Relaxed structures: Hf2TiSe6

Sheets with different numbers of (0001) layers were taken from layered Hf2TiSe6, stacked as in the bulk. Each sheet stands free in vacuum, and its atoms and in-plane lattice relaxed.

A sheet of Hf2TiSe6 (R-3), 1 layer, relaxed in PBE+D3(BJ) (GPAW):
9
Lattice="6.3357 0 0 -3.1679 5.4869 0 0 0 16.1532" pbc="T T F"
Se 4.192 0.055 6.499
Se 1.119 1.829 6.499
Se 4.192 3.603 6.499
Hf 0 0 8.077
Ti 3.168 1.829 8.077
Hf 0 3.658 8.077
Se 2.144 0.055 9.654
Se 5.216 1.829 9.654
Se 2.144 3.603 9.654

A sheet of Hf2TiSe6 (R-3), 2 layers, relaxed in PBE+D3(BJ) (GPAW):
18
Lattice="6.3244 0 0 -3.1622 5.4771 0 0 0 22.1551" pbc="T T F"
Se 4.18 0.063 6.483
Se 1.127 1.825 6.483
Se 4.179 3.589 6.483
Hf 0 0 8.047
Hf 0 3.651 8.044
Ti 3.162 1.826 8.104
Se 2.136 0.046 9.638
Se 5.216 1.827 9.638
Se 2.134 3.604 9.638
Se 1.026 1.779 12.517
Se -2.134 3.699 12.517
Se 1.108 5.476 12.517
Ti 0 0 14.051
Hf 3.162 1.826 14.108
Hf 0 3.651 14.111
Se 2.035 0.001 15.672
Se 5.306 1.762 15.672
Se 2.145 3.714 15.672
